Relaxed structures from a DFT study of interstitial F in TiO2 (P42/mnm)

They can include metastable forms and reference structures, such as a clean host or a free molecule. Learned potentials proposed many of the starting structures, and made any amorphous part.

A periodic cell (FO52Ti26, charge -1), relaxed in r2SCAN:
79
Lattice="9.1927 0 -2.9531 0 4.5963 -8.8593 4.5963 9.1927 0" pbc="T T T"
O 8.294 5.462 -10.352
O 8.316 10.014 -10.372
Ti 6.82 6.873 -10.324
Ti 11.352 11.453 -10.292
O 10.075 12.88 -10.319
O 10.261 8.461 -10.133
Ti 9.23 4.608 -8.866
F 2.267 5.307 -8.874
O 5.983 5.994 -8.853
O 10.617 5.979 -8.915
O 3.284 7.748 -8.862
O 7.803 7.775 -8.869
O 6.026 10.555 -8.856
O 7.874 12.292 -8.857
O 12.401 12.365 -8.883
Ti 4.382 4.677 -8.846
Ti 4.544 9.172 -8.835
Ti 9.124 9.2 -8.832
O 10.554 10.655 -8.801
O 5.497 3.721 -7.409
O 8.307 5.502 -7.448
Ti 2.238 6.873 -7.421
Ti 6.849 6.911 -7.384
O 5.526 8.294 -7.365
O 10.11 8.304 -7.38
O 3.695 10.081 -7.382
O 12.899 10.092 -7.375
Ti 6.853 11.476 -7.378
Ti 11.56 11.524 -7.399
O 5.495 12.858 -7.415
O 8.285 10.076 -7.331
O 3.834 5.582 -7.247
O 10.571 6.054 -5.972
O 3.208 3.192 -5.903
O 7.808 3.217 -5.899
Ti 4.699 4.534 -5.926
Ti 9.161 4.639 -5.949
O 6.081 5.951 -5.878
O 3.215 7.795 -5.931
O 7.834 7.758 -5.902
Ti 4.599 9.223 -5.874
Ti 9.236 9.188 -5.921
O 6 10.592 -5.9
O 10.607 10.597 -5.904
O 10.267 3.86 -4.641
O 0.9 3.682 -4.455
Ti 11.397 6.78 -4.463
Ti 2.407 6.947 -4.456
Ti 6.909 2.237 -4.437
Ti 2.371 2.315 -4.418
O 5.505 3.664 -4.398
O 8.345 5.448 -4.401
O 3.719 5.492 -4.414
Ti 7.028 6.809 -4.436
O 5.517 8.278 -4.438
O 10.121 8.264 -4.442
O 8.305 10.078 -4.432
O 12.913 10.068 -4.439
O 6.063 1.351 -2.98
O 10.084 2.342 -2.955
O 7.748 3.221 -2.954
Ti 9.361 4.231 -2.954
Ti 4.592 4.589 -2.967
O 10.594 5.937 -2.952
O 6.02 5.972 -2.954
O 3.216 7.764 -2.951
O 12.348 7.77 -2.955
Ti 13.614 9.049 -2.958
Ti 9.215 9.14 -2.955
O 1.423 1.37 -2.912
O 3.201 3.192 -2.95
O 7.817 7.775 -2.933
Ti 4.694 9.097 -2.939
O 3.852 0.999 -1.608
Ti 2.234 2.274 -1.451
O 5.503 3.679 -1.478
O 3.7 5.483 -1.47
Ti 6.965 6.751 -1.492
O 5.489 8.245 -1.463

A periodic cell (FO52Ti26, charge +1), relaxed in r2SCAN:
79
Lattice="9.1927 0 -2.9531 0 4.5963 -8.8593 4.5963 9.1927 0" pbc="T T T"
Ti 13.704 13.677 -11.76
O 8.318 5.492 -10.294
Ti 6.924 6.957 -10.29
O 10.116 8.259 -10.323
O 8.355 10.13 -10.278
Ti 11.467 11.484 -10.25
O 10.117 12.883 -10.306
O 10.632 5.988 -8.854
Ti 4.604 9.164 -8.853
Ti 4.638 4.651 -8.817
Ti 9.229 4.658 -8.828
F 1.558 5.887 -8.756
O 6.018 6.005 -8.821
O 3.215 7.78 -8.832
O 7.832 7.788 -8.823
Ti 9.202 9.183 -8.812
O 6.021 10.603 -8.849
O 10.629 10.558 -8.808
O 7.815 12.407 -8.826
O 12.413 12.377 -8.839
O 0.903 3.696 -7.375
O 5.535 3.71 -7.377
O 5.524 8.294 -7.356
O 3.707 10.069 -7.355
O 8.299 10.075 -7.369
O 12.942 10.082 -7.352
Ti 6.914 11.502 -7.414
Ti 11.548 11.486 -7.351
O 3.749 5.512 -7.342
O 8.328 5.482 -7.344
Ti 6.894 6.891 -7.333
Ti 11.502 6.896 -7.281
Ti 2.399 6.967 -7.252
O 10.131 8.289 -7.339
O 3.234 3.189 -5.899
O 7.83 3.172 -5.874
Ti 9.216 4.532 -5.891
Ti 4.632 4.557 -5.893
O 6.046 5.98 -5.876
O 10.61 5.967 -5.863
O 3.234 7.798 -5.856
O 7.827 7.793 -5.88
Ti 9.235 9.238 -5.875
Ti 4.622 9.255 -5.918
O 6.022 10.596 -5.886
O 10.53 10.667 -5.911
O 12.511 9.675 -4.661
Ti 2.33 2.291 -4.462
Ti 6.888 2.299 -4.377
O 0.936 3.684 -4.402
O 5.534 3.696 -4.391
O 10.127 3.668 -4.373
O 3.728 5.464 -4.418
O 8.334 5.489 -4.414
Ti 11.482 6.845 -4.382
Ti 7.017 6.86 -4.436
O 5.537 8.258 -4.447
O 10.137 8.298 -4.411
O 8.329 10.096 -4.395
O 8.717 1.496 -4.013
Ti 4.664 4.691 -2.951
O 3.275 7.675 -2.956
Ti 4.766 9.115 -3.026
O 1.463 1.384 -2.943
O 6.06 1.394 -2.921
O 3.23 3.21 -2.932
Ti 9.218 4.574 -2.912
O 6.029 6.009 -2.913
O 10.603 5.989 -2.926
O 12.415 7.726 -2.888
O 7.834 7.804 -2.936
Ti 9.239 9.18 -2.919
O 7.712 3.356 -2.844
O 3.736 0.914 -1.458
Ti 2.417 2.362 -1.545
Ti 6.954 6.909 -1.453
O 5.485 3.68 -1.436
O 3.716 5.481 -1.442
O 5.539 8.341 -1.434

A periodic cell (FO52Ti26, charge +1), relaxed in r2SCAN:
79
Lattice="9.1927 0 -2.9531 0 4.5963 -8.8593 4.5963 9.1927 0" pbc="T T T"
Ti 9.212 4.641 -11.756
O 8.422 5.542 -10.256
Ti 6.822 6.817 -10.307
O 10.076 8.258 -10.318
O 8.28 10.059 -10.317
Ti 11.578 11.294 -10.336
F 9.927 12.602 -10.224
O 1.417 5.959 -8.853
O 7.761 7.746 -8.868
Ti 9.095 9.155 -8.853
O 12.352 12.381 -8.884
Ti 9.173 4.531 -8.836
O 5.973 5.946 -8.819
O 10.629 5.964 -8.821
O 3.209 7.759 -8.837
Ti 4.662 9.112 -8.822
O 10.596 10.51 -8.837
O 5.99 10.56 -8.831
O 7.752 12.377 -8.823
Ti 4.508 4.64 -8.739
O 5.465 3.665 -7.372
O 3.679 5.472 -7.35
O 8.315 5.478 -7.367
Ti 11.468 6.886 -7.388
O 5.511 8.262 -7.355
O 10.073 8.254 -7.364
O 3.703 10.028 -7.355
O 8.281 10.055 -7.367
O 12.897 10.071 -7.369
Ti 6.893 11.476 -7.356
Ti 11.417 11.47 -7.441
O 5.486 12.855 -7.366
Ti 6.951 6.841 -7.328
Ti 2.245 6.922 -7.349
O 7.811 3.213 -5.976
O 3.203 3.157 -5.875
Ti 9.292 4.619 -5.888
O 5.983 5.977 -5.894
O 10.6 5.981 -5.874
O 7.797 7.739 -5.883
O 3.194 7.77 -5.889
Ti 9.259 9.197 -5.903
O 5.973 10.571 -5.886
O 10.602 10.587 -5.906
Ti 4.594 4.541 -5.823
Ti 4.648 9.129 -5.832
Ti 7.028 2.439 -4.523
Ti 2.271 2.253 -4.399
O 0.919 3.671 -4.4
O 5.544 3.74 -4.432
O 10.093 3.661 -4.414
O 8.279 5.446 -4.41
O 3.693 5.473 -4.396
Ti 6.892 6.839 -4.424
Ti 11.523 6.938 -4.386
O 5.492 8.262 -4.391
O 10.076 8.271 -4.416
O 8.213 10.003 -4.446
O 12.868 10.096 -4.403
O 5.662 1.725 -3.161
Ti 9.065 9.156 -2.985
O 1.398 1.371 -2.917
O 7.808 3.137 -2.93
O 3.215 3.162 -2.942
Ti 4.56 4.638 -2.895
Ti 9.159 4.592 -2.924
O 5.987 5.978 -2.922
O 10.59 5.955 -2.943
O 3.194 7.785 -2.919
O 7.782 7.756 -2.929
O 12.383 7.75 -2.893
Ti 4.546 9.212 -2.927
O 6.311 0.617 -2.499
O 3.728 0.853 -1.457
Ti 2.32 2.309 -1.462
O 3.695 5.473 -1.45
O 5.508 3.687 -1.442
Ti 6.814 6.923 -1.438
O 5.471 8.276 -1.445

A periodic cell (FO52Ti26, charge -1), relaxed in r2SCAN:
79
Lattice="9.1927 0 -2.9531 0 4.5963 -8.8593 4.5963 9.1927 0" pbc="T T T"
Ti 11.376 11.472 -10.362
O 8.282 5.485 -10.278
Ti 6.942 6.911 -10.297
O 10.104 8.331 -10.33
O 8.31 10.134 -10.336
O 10.088 12.909 -10.305
O 12.583 12.129 -9.101
Ti 9.167 4.545 -8.885
O 10.58 5.995 -8.862
O 3.195 7.78 -8.866
O 7.786 7.849 -8.861
Ti 4.534 9.211 -8.888
O 7.771 12.422 -8.851
Ti 4.553 4.638 -8.849
O 1.372 6.017 -8.842
O 5.99 6.046 -8.8
Ti 9.303 9.262 -8.828
O 5.997 10.598 -8.845
O 10.592 10.658 -8.819
O 7.805 4.451 -7.483
O 0.914 3.702 -7.371
O 5.441 3.679 -7.384
O 3.699 5.521 -7.356
Ti 2.234 6.889 -7.386
Ti 6.815 7.053 -7.379
O 10.122 8.37 -7.359
O 3.623 9.989 -7.422
O 8.297 10.125 -7.387
O 12.883 10.157 -7.354
Ti 6.875 11.459 -7.362
Ti 11.677 11.807 -7.399
O 5.499 8.338 -7.349
F 8.738 6.328 -7.062
Ti 9.053 4.663 -5.976
O 3.204 3.217 -5.9
Ti 4.602 4.604 -5.904
O 10.704 5.935 -5.858
O 6.049 6.006 -5.918
O 3.183 7.808 -5.885
Ti 4.475 9.268 -5.889
Ti 9.211 9.274 -5.896
O 5.98 10.618 -5.885
O 10.59 10.657 -5.917
O 7.672 8.007 -5.797
O 7.907 3.079 -5.681
Ti 6.822 2.192 -4.425
Ti 2.296 2.389 -4.409
O 5.505 3.708 -4.418
O 10.066 3.722 -4.444
O 0.981 3.775 -4.399
O 3.723 5.521 -4.441
O 8.28 5.539 -4.439
Ti 2.324 6.862 -4.413
Ti 11.445 6.912 -4.449
Ti 6.864 6.996 -4.445
O 5.423 8.299 -4.408
O 10.083 8.315 -4.434
O 12.853 10.038 -4.379
O 8.339 10.177 -4.387
Ti 9.134 4.572 -2.998
O 10.57 5.987 -2.998
O 3.185 7.814 -2.961
O 1.39 1.417 -2.949
O 5.998 1.385 -2.883
O 3.198 3.227 -2.921
O 7.795 3.21 -2.907
Ti 4.666 4.612 -2.941
O 5.996 6.016 -2.934
O 7.785 7.833 -2.941
O 12.387 7.783 -2.945
Ti 4.6 9.213 -2.949
Ti 9.145 9.248 -2.934
O 3.679 0.915 -1.461
Ti 2.233 2.371 -1.477
O 5.493 3.697 -1.478
O 3.736 5.52 -1.462
Ti 6.944 6.869 -1.459
O 5.488 8.31 -1.469
Ti 4.569 9.119 -0.018

A periodic cell (FO52Ti26, charge -1), relaxed in r2SCAN:
79
Lattice="9.1927 0 -2.9531 0 4.5963 -8.8593 4.5963 9.1927 0" pbc="T T T"
Ti 9.171 4.634 -11.797
O 8.289 5.531 -10.359
Ti 6.861 6.886 -10.357
O 8.252 10.162 -10.366
O 10.097 8.411 -10.331
Ti 11.422 11.429 -10.337
O 10.027 12.89 -10.309
Ti 4.577 4.616 -8.867
O 6.016 6.019 -8.86
O 10.568 6.061 -8.92
O 3.188 7.805 -8.898
O 7.768 7.845 -8.879
Ti 9.058 9.287 -8.897
O 6.003 10.598 -8.877
O 7.742 12.441 -8.884
Ti 9.146 4.596 -8.839
O 1.325 6.129 -8.792
Ti 4.579 9.123 -8.847
O 10.557 10.638 -8.814
O 12.397 12.421 -8.846
O 0.885 3.733 -7.436
O 5.488 3.75 -7.39
O 3.687 5.552 -7.399
O 8.312 5.558 -7.395
Ti 6.93 6.918 -7.376
Ti 11.376 6.902 -7.408
Ti 2.28 7.028 -7.376
O 5.484 8.32 -7.384
O 10.015 8.312 -7.42
O 3.684 10.115 -7.387
O 8.28 10.147 -7.373
O 12.889 10.129 -7.383
Ti 6.913 11.549 -7.389
Ti 11.476 11.556 -7.376
O 12.252 7.964 -6.08
O 3.197 3.257 -5.951
O 7.815 3.252 -5.921
Ti 9.35 4.638 -5.888
Ti 4.591 4.724 -5.926
O 5.992 6.046 -5.915
O 10.646 6.056 -5.878
O 3.202 7.839 -5.904
O 7.796 7.84 -5.911
Ti 4.59 9.248 -5.876
Ti 9.281 9.222 -5.922
O 5.988 10.64 -5.926
O 10.601 10.632 -5.909
Ti 2.371 2.306 -4.469
O 5.498 3.736 -4.451
O 0.948 3.816 -4.476
O 8.315 5.539 -4.463
O 8.34 0.971 -4.444
Ti 6.967 2.413 -4.441
O 10.107 3.742 -4.426
O 3.68 5.528 -4.433
Ti 6.981 6.931 -4.419
Ti 11.868 7.059 -4.432
O 5.517 8.348 -4.396
O 10.138 8.339 -4.448
O 8.291 10.115 -4.423
O 1.278 1.619 -3.089
O 6.026 1.424 -2.978
O 3.207 3.207 -2.96
O 7.799 3.251 -2.959
Ti 4.553 4.542 -2.991
Ti 9.223 4.712 -2.959
O 5.994 6.03 -2.972
O 10.629 6.049 -2.987
O 7.822 7.802 -2.973
Ti 4.599 9.197 -2.953
Ti 9.271 9.167 -2.98
O 12.219 7.965 -2.775
F 6.251 9.132 -1.621
O 3.789 1.019 -1.492
Ti 2.243 2.149 -1.5
O 5.492 3.718 -1.49
O 3.661 5.449 -1.487
Ti 6.628 7.01 -1.491
O 4.667 7.75 -1.452

A periodic cell (FO128Ti64, charge -1), relaxed in r2SCAN:
193
Lattice="-9.1927 -9.1927 0 9.1927 -9.1927 0 0 -9.1927 11.8124" pbc="T T T"
O -1.471 -15.136 -0.001
O 1.409 -12.418 -0.001
O 3.185 -10.596 -0.001
F -7.229 -8.498 -0.001
O -3.184 -7.803 -0.001
O 5.999 -7.806 -0.001
O -5.917 -6.061 -0.001
O 3.199 -5.998 0
Ti -0.011 -4.634 0.001
O 1.402 -3.22 -0.001
O -1.414 -1.42 0
O -0.878 -17.494 1.445
Ti 2.186 -16.099 1.434
O -0.897 -12.917 1.443
Ti -2.313 -16.103 1.474
O -3.708 -14.706 1.483
O -5.491 -12.909 1.48
O 3.681 -12.911 1.477
Ti 6.836 -11.558 1.503
Ti -6.899 -11.533 1.483
Ti -2.278 -11.522 1.453
Ti 2.27 -11.523 1.478
O -8.339 -10.169 1.498
O -3.69 -10.1 1.466
O 0.905 -10.089 1.469
O 5.491 -10.106 1.47
O -0.891 -8.296 1.48
O 3.7 -8.294 1.476
O -5.418 -8.25 1.525
Ti -2.309 -6.922 1.473
Ti 2.304 -6.903 1.488
O -3.686 -5.499 1.485
O 0.899 -5.505 1.472
O -0.906 -3.701 1.476
O 1.061 -14.482 1.709
Ti -0.028 -18.427 2.941
O -3.186 -16.993 2.95
O 1.39 -16.997 2.912
O -1.395 -15.182 2.942
O 3.191 -15.212 2.933
Ti 4.555 -13.827 2.944
Ti -0.082 -13.693 2.946
O -5.993 -10.594 2.938
O 3.216 -10.595 2.946
O 7.766 -10.591 2.944
Ti -4.575 -9.203 2.923
Ti -4.582 -13.79 2.957
O -7.776 -12.413 2.96
O -3.188 -12.398 2.957
O 5.977 -12.403 2.962
O 1.356 -12.291 2.998
O -1.383 -10.602 2.952
Ti -0.001 -9.194 2.956
Ti 4.617 -9.22 2.96
O -3.166 -7.804 2.967
O 1.403 -7.798 2.954
O -1.392 -5.995 2.954
O 3.198 -5.999 2.958
Ti -0.01 -4.6 2.958
O 0.899 -19.287 4.414
O -0.895 -17.482 4.416
O 3.697 -17.48 4.427
Ti -2.27 -16.08 4.429
Ti 2.288 -16.065 4.402
O -3.694 -14.692 4.433
O 0.9 -14.684 4.45
O 5.491 -14.695 4.427
O -5.487 -12.89 4.432
O 3.685 -12.896 4.424
O 8.295 -12.883 4.413
Ti -6.877 -11.477 4.43
Ti -2.31 -11.46 4.427
Ti 2.321 -11.468 4.429
Ti 6.906 -11.497 4.45
O -3.683 -10.089 4.441
O 0.913 -10.064 4.447
O 5.494 -10.092 4.432
O -0.894 -8.291 4.432
O 3.699 -8.291 4.425
Ti -2.286 -6.879 4.43
Ti 2.31 -6.897 4.44
O 0.906 -5.503 4.422
O -0.908 -12.862 4.488
O -1.399 -19.772 5.894
Ti 0.019 -18.368 5.899
Ti -4.595 -18.347 5.92
Ti 4.592 -18.341 5.888
O -3.19 -16.982 5.9
O 1.4 -16.986 5.893
O -5.991 -15.19 5.916
O -1.391 -15.186 5.903
O 3.199 -15.189 5.894
Ti -9.142 -13.787 5.914
Ti -4.592 -13.786 5.905
Ti 0.042 -13.788 5.897
Ti 4.599 -13.79 5.898
O -7.779 -12.381 5.896
O -3.204 -12.387 5.909
O 1.41 -12.381 5.916
O 5.989 -12.387 5.899
O -5.985 -10.576 5.889
O -1.399 -10.579 5.915
O 3.205 -10.578 5.922
Ti 0.017 -9.174 5.906
O -3.189 -7.788 5.91
O 1.4 -7.792 5.917
O -1.39 -5.992 5.907
O -0.906 -22.053 7.32
Ti -2.31 -20.651 7.381
Ti 2.327 -20.66 7.385
O -3.683 -19.283 7.367
O 0.915 -19.259 7.362
O -5.498 -17.481 7.384
O -0.891 -17.486 7.376
O 3.698 -17.481 7.383
Ti -6.899 -16.066 7.409
Ti -2.284 -16.075 7.383
Ti 2.3 -16.079 7.372
Ti 6.918 -16.071 7.381
O -8.292 -14.682 7.361
O -3.7 -14.697 7.384
O 0.903 -14.696 7.388
O 5.499 -14.693 7.374
O -5.503 -12.897 7.383
O -0.9 -12.883 7.395
O 3.706 -12.89 7.378
Ti -2.295 -11.482 7.36
Ti 2.308 -11.475 7.382
O -3.698 -10.089 7.378
O 0.898 -10.093 7.395
O -0.894 -8.288 7.393
O 1.358 -21.483 8.812
Ti 0.006 -18.393 8.849
Ti 4.612 -18.396 8.85
O -3.165 -16.998 8.842
Ti 4.605 -13.783 8.849
O -3.216 -12.402 8.85
Ti -0.081 -22.882 8.859
O -3.188 -21.592 8.851
O -1.383 -19.795 8.857
O 3.217 -19.786 8.864
Ti -4.582 -18.4 8.888
O -7.803 -16.996 8.899
O 1.403 -16.99 8.857
O 6.006 -16.992 8.86
O -6.002 -15.209 8.878
O -1.393 -15.189 8.857
O 3.196 -15.19 8.851
O 7.798 -15.181 8.868
Ti -4.626 -13.83 8.859
Ti -0.021 -13.781 8.854
O 1.415 -12.413 8.851
O -1.428 -10.589 8.865
O 3.197 -10.593 8.872
Ti -0.031 -9.225 8.864
O 1.06 -23.673 10.1
O 3.681 -22.104 10.333
Ti 2.278 -20.718 10.335
O -3.69 -19.294 10.343
O 0.904 -19.281 10.338
O 5.491 -19.296 10.339
O -0.892 -17.488 10.328
O 3.7 -17.484 10.334
O -5.416 -17.439 10.284
Ti -2.304 -16.127 10.335
Ti 2.293 -16.089 10.322
Ti 6.88 -16.097 10.338
O -3.686 -14.693 10.323
O 0.899 -14.696 10.338
O 5.482 -14.703 10.327
O -0.907 -12.892 10.335
O 3.698 -12.906 10.329
Ti -2.363 -11.547 10.309
Ti 2.288 -11.531 10.331
O 0.85 -10.167 10.312
O -0.898 -22.109 10.366
Ti -2.277 -20.714 10.355
O 8.312 -17.493 10.366
Ti -7.005 -16.093 10.376
O 0.861 -25.087 11.81
Ti 0.163 -23.24 11.81
O -3.2 -21.593 11.811
O -5.958 -19.845 11.81
O -1.394 -19.788 11.81
Ti -4.683 -18.378 11.81
Ti 0.02 -18.386 11.809
Ti 4.556 -18.4 11.811
O 1.401 -16.99 11.81
O -1.398 -15.196 11.811
Ti -4.623 -13.86 11.806
Ti 4.586 -13.82 11.809
O -3.209 -12.406 11.811
Ti -0.094 -9.334 11.81

A periodic cell (FO128Ti64, charge +1), relaxed in r2SCAN:
193
Lattice="-9.1927 -9.1927 0 9.1927 -9.1927 0 0 -9.1927 11.8124" pbc="T T T"
Ti -0.004 -13.784 0.011
Ti -4.613 -13.734 0.018
O 5.995 -12.381 0.002
O -5.998 -10.623 0.005
Ti -4.606 -9.19 0.005
Ti -0.022 -9.181 0.002
O -1.411 -5.991 0.009
O 3.179 -5.993 0.032
O 1.688 -3.91 0.438
O -0.911 -17.478 1.463
Ti -2.308 -16.069 1.465
Ti 2.298 -16.072 1.47
O -3.709 -14.693 1.464
O 0.898 -14.677 1.473
O -0.903 -12.877 1.47
O 3.692 -12.879 1.472
O -5.389 -12.813 1.526
Ti -6.969 -11.494 1.496
Ti -2.311 -11.492 1.48
Ti 2.286 -11.48 1.453
Ti 6.896 -11.464 1.466
O -8.288 -10.051 1.496
O -3.714 -10.095 1.476
O 0.893 -10.085 1.468
O 5.511 -10.09 1.468
O -5.513 -8.296 1.468
O -0.91 -8.28 1.479
O 3.708 -8.31 1.47
Ti 2.379 -7.024 1.471
Ti -2.357 -6.904 1.493
O -3.707 -5.497 1.469
O -0.877 -3.717 1.478
F 0.747 -5.729 1.577
O -3.202 -16.987 2.941
O 1.386 -16.965 2.949
O -1.405 -15.176 2.945
O 3.196 -15.181 2.947
Ti -4.606 -13.789 2.949
Ti -0.003 -13.782 2.945
O 1.396 -12.378 2.938
O 6 -12.387 2.945
O -6.032 -10.605 2.935
O -1.407 -10.578 2.946
O 3.201 -10.576 2.936
Ti -4.632 -9.206 2.946
Ti -0.028 -9.19 2.946
O 3.157 -5.968 2.921
Ti -0.001 -18.369 2.957
Ti 4.589 -13.769 2.954
O -7.831 -12.405 2.984
O -3.168 -12.399 2.963
O 7.795 -10.591 2.953
Ti 4.62 -9.205 2.971
O -3.22 -7.801 2.952
O 1.422 -7.826 2.965
O -1.447 -5.974 2.957
Ti -0.11 -4.539 3.062
O 0.896 -19.275 4.427
O -0.908 -17.474 4.432
O 3.679 -17.491 4.421
Ti -2.314 -16.089 4.414
Ti 2.294 -16.078 4.422
O -3.7 -14.689 4.437
O 0.895 -14.677 4.42
O 5.481 -14.681 4.431
O -5.497 -12.88 4.43
O -0.897 -12.875 4.423
O 3.691 -12.875 4.42
Ti -6.898 -11.493 4.443
Ti -2.313 -11.49 4.427
Ti 2.296 -11.462 4.393
Ti 6.849 -11.454 4.43
O -3.717 -10.095 4.418
O 0.888 -10.091 4.426
O 5.489 -10.082 4.43
O -0.908 -8.275 4.419
O 3.71 -8.273 4.414
Ti -2.317 -6.885 4.435
Ti 2.272 -6.878 4.41
O 0.867 -5.494 4.428
O 8.26 -12.884 4.456
O 1.383 -21.584 5.908
O -1.406 -19.781 5.898
O 3.189 -19.78 5.907
Ti -0.006 -18.381 5.905
Ti -4.622 -18.342 5.92
O -3.198 -16.978 5.9
O 1.39 -16.976 5.903
O 5.977 -16.979 5.904
O -6.008 -15.17 5.898
O -1.398 -15.175 5.892
O 3.189 -15.179 5.902
O 7.78 -15.178 5.907
Ti -4.604 -13.788 5.904
Ti -0.019 -13.78 5.879
Ti 4.582 -13.783 5.907
O -3.2 -12.38 5.903
O 1.392 -12.383 5.877
O 5.982 -12.375 5.902
O -1.41 -10.574 5.9
O 3.191 -10.57 5.884
Ti -4.596 -9.193 5.89
Ti -0.006 -9.181 5.895
O 1.397 -7.782 5.9
Ti 0.009 -22.998 5.971
Ti 2.265 -11.501 7.314
O -0.91 -22.077 7.388
Ti -2.311 -20.67 7.376
Ti 2.29 -20.681 7.385
O -3.696 -19.259 7.376
O 0.895 -19.277 7.382
O -5.489 -17.454 7.38
O -0.907 -17.48 7.377
O 3.682 -17.476 7.372
Ti -6.892 -16.078 7.372
Ti -2.273 -16.053 7.365
Ti 2.287 -16.085 7.377
Ti 6.884 -16.078 7.384
O -8.299 -14.68 7.394
O -3.698 -14.681 7.381
O 0.898 -14.675 7.368
O 5.483 -14.676 7.384
O -5.507 -12.884 7.38
O -0.902 -12.876 7.369
O 3.682 -12.876 7.376
Ti -2.3 -11.47 7.374
O -3.704 -10.074 7.378
O 0.886 -10.079 7.368
O -0.913 -8.274 7.369
Ti 4.568 -18.353 8.833
O -7.805 -16.956 8.842
O -1.392 -15.194 8.844
Ti 0.042 -13.759 8.817
O -3.219 -12.366 8.841
O 1.403 -12.354 8.841
O 3.209 -10.533 8.772
Ti -0.012 -9.168 8.849
Ti -0.022 -22.965 8.891
O -3.209 -21.569 8.857
O 1.389 -21.577 8.859
O -1.405 -19.773 8.855
O 3.191 -19.771 8.853
Ti 0.008 -18.367 8.858
Ti -4.54 -18.329 8.86
O -3.198 -16.965 8.855
O 1.392 -16.971 8.861
O 5.978 -16.973 8.856
O -5.997 -15.178 8.859
O 3.184 -15.173 8.863
O 7.78 -15.174 8.861
Ti -4.6 -13.778 8.853
Ti 4.591 -13.772 8.861
O -1.395 -10.588 8.862
Ti 2.411 -11.339 10.217
O 0.89 -23.87 10.336
O -0.905 -22.069 10.34
O 3.693 -22.07 10.333
Ti -2.296 -20.659 10.326
Ti 2.288 -20.667 10.326
O -3.711 -19.281 10.326
O 0.892 -19.277 10.334
O 5.49 -19.279 10.318
O -5.515 -17.492 10.331
O -0.91 -17.473 10.334
O 3.695 -17.475 10.339
O 8.273 -17.473 10.334
Ti -6.901 -16.081 10.325
Ti -2.295 -16.065 10.32
Ti 6.866 -16.063 10.333
Ti 2.294 -16.044 10.347
O -3.694 -14.676 10.331
O 0.876 -14.667 10.327
O 5.473 -14.672 10.343
O -0.991 -12.945 10.284
O 3.673 -12.854 10.331
Ti -2.323 -11.484 10.318
O 0.945 -9.998 10.297
O 1.032 -12.004 11.575
Ti -0.137 -13.774 11.743
Ti -0.008 -27.541 11.802
O 1.385 -26.157 11.811
O -1.407 -24.368 11.806
O 3.196 -24.371 11.805
Ti 4.584 -22.967 11.805
O -3.195 -21.58 11.799
O 1.394 -21.575 11.803
O -1.412 -19.77 11.811
O 3.2 -19.773 11.804
Ti 4.626 -18.406 11.767
O -3.21 -16.987 11.804
O 1.392 -16.981 11.809
O 5.985 -16.984 11.807
O -1.386 -10.597 11.792
